Relaxed structures: Cd3ZnS4

Hydrostatic pressure was applied to Cd3ZnS4. The atoms and the lattice relaxed at each pressure.

Cd3ZnS4 (P-43m), relaxed in SG4 (VASP):
{"group": "P-43m", "cell": {"a": 5.711}, "sites": [["Cd", "3c", 0, 0.5, 0.5], ["S", "4e", 0.2365, 0.2365, 0.2365], ["Zn", "1a", 0, 0, 0]]}

Cd3ZnS4 (P-43m), relaxed in AM05 (Quantum ESPRESSO):
{"group": "P-43m", "cell": {"a": 5.712}, "sites": [["Cd", "3c", 0, 0.5, 0.5], ["S", "4e", 0.2365, 0.2365, 0.2365], ["Zn", "1a", 0, 0, 0]]}

Cd3ZnS4 (P-43m), relaxed in WC (SIESTA):
{"group": "P-43m", "cell": {"a": 5.691}, "sites": [["Cd", "3c", 0, 0.5, 0.5], ["S", "4e", 0.2367, 0.2367, 0.2367], ["Zn", "1a", 0, 0, 0]]}

Cd3ZnS4 (P-43m), at 1.5 GPa, relaxed in r2SCAN (VASP):
{"group": "P-43m", "cell": {"a": 5.715}, "sites": [["Cd", "3c", 0, 0.5, 0.5], ["S", "4e", 0.2361, 0.2361, 0.2361], ["Zn", "1a", 0, 0, 0]]}

Cd3ZnS4 (P-43m), at 1.5 GPa, relaxed in PBEsol (VASP):
{"group": "P-43m", "cell": {"a": 5.67}, "sites": [["Cd", "3c", 0, 0.5, 0.5], ["S", "4e", 0.2365, 0.2365, 0.2365], ["Zn", "1a", 0, 0, 0]]}

Cd3ZnS4 (P-43m), at 1.5 GPa, relaxed in SG4 (VASP):
{"group": "P-43m", "cell": {"a": 5.669}, "sites": [["Cd", "3c", 0, 0.5, 0.5], ["S", "4e", 0.2364, 0.2364, 0.2364], ["Zn", "1a", 0, 0, 0]]}

Cd3ZnS4 (P-43m), at 1.5 GPa, relaxed in AM05 (Quantum ESPRESSO):
{"group": "P-43m", "cell": {"a": 5.67}, "sites": [["Cd", "3c", 0, 0.5, 0.5], ["S", "4e", 0.2364, 0.2364, 0.2364], ["Zn", "1a", 0, 0, 0]]}

Cd3ZnS4 (P-43m), at 1.5 GPa, relaxed in WC (SIESTA):
{"group": "P-43m", "cell": {"a": 5.653}, "sites": [["Cd", "3c", 0, 0.5, 0.5], ["S", "4e", 0.2367, 0.2367, 0.2367], ["Zn", "1a", 0, 0, 0]]}

Cd3ZnS4 (P-43m), at 3 GPa, relaxed in r2SCAN (VASP):
{"group": "P-43m", "cell": {"a": 5.677}, "sites": [["Cd", "3c", 0, 0.5, 0.5], ["S", "4e", 0.236, 0.236, 0.236], ["Zn", "1a", 0, 0, 0]]}

Cd3ZnS4 (P-43m), at 3 GPa, relaxed in PBEsol (VASP):
{"group": "P-43m", "cell": {"a": 5.633}, "sites": [["Cd", "3c", 0, 0.5, 0.5], ["S", "4e", 0.2364, 0.2364, 0.2364], ["Zn", "1a", 0, 0, 0]]}

Cd3ZnS4 (P-43m), at 3 GPa, relaxed in SG4 (VASP):
{"group": "P-43m", "cell": {"a": 5.631}, "sites": [["Cd", "3c", 0, 0.5, 0.5], ["S", "4e", 0.2363, 0.2363, 0.2363], ["Zn", "1a", 0, 0, 0]]}

Cd3ZnS4 (P-43m), at 3 GPa, relaxed in AM05 (Quantum ESPRESSO):
{"group": "P-43m", "cell": {"a": 5.632}, "sites": [["Cd", "3c", 0, 0.5, 0.5], ["S", "4e", 0.2363, 0.2363, 0.2363], ["Zn", "1a", 0, 0, 0]]}

Cd3ZnS4 (P-43m), at 3 GPa, relaxed in WC (SIESTA):
{"group": "P-43m", "cell": {"a": 5.62}, "sites": [["Cd", "3c", 0, 0.5, 0.5], ["S", "4e", 0.2367, 0.2367, 0.2367], ["Zn", "1a", 0, 0, 0]]}

Cd3ZnS4 (P-43m), at 6 GPa, relaxed in r2SCAN (VASP):
{"group": "P-43m", "cell": {"a": 5.61}, "sites": [["Cd", "3c", 0, 0.5, 0.5], ["S", "4e", 0.2358, 0.2358, 0.2358], ["Zn", "1a", 0, 0, 0]]}

Cd3ZnS4 (P-43m), at 6 GPa, relaxed in PBEsol (VASP):
{"group": "P-43m", "cell": {"a": 5.567}, "sites": [["Cd", "3c", 0, 0.5, 0.5], ["S", "4e", 0.2362, 0.2362, 0.2362], ["Zn", "1a", 0, 0, 0]]}

Cd3ZnS4 (P-43m), at 6 GPa, relaxed in SG4 (VASP):
{"group": "P-43m", "cell": {"a": 5.566}, "sites": [["Cd", "3c", 0, 0.5, 0.5], ["S", "4e", 0.2361, 0.2361, 0.2361], ["Zn", "1a", 0, 0, 0]]}

Cd3ZnS4 (P-43m), at 6 GPa, relaxed in AM05 (Quantum ESPRESSO):
{"group": "P-43m", "cell": {"a": 5.565}, "sites": [["Cd", "3c", 0, 0.5, 0.5], ["S", "4e", 0.2361, 0.2361, 0.2361], ["Zn", "1a", 0, 0, 0]]}

Cd3ZnS4 (P-43m), at 6 GPa, relaxed in WC (SIESTA):
{"group": "P-43m", "cell": {"a": 5.559}, "sites": [["Cd", "3c", 0, 0.5, 0.5], ["S", "4e", 0.2365, 0.2365, 0.2365], ["Zn", "1a", 0, 0, 0]]}
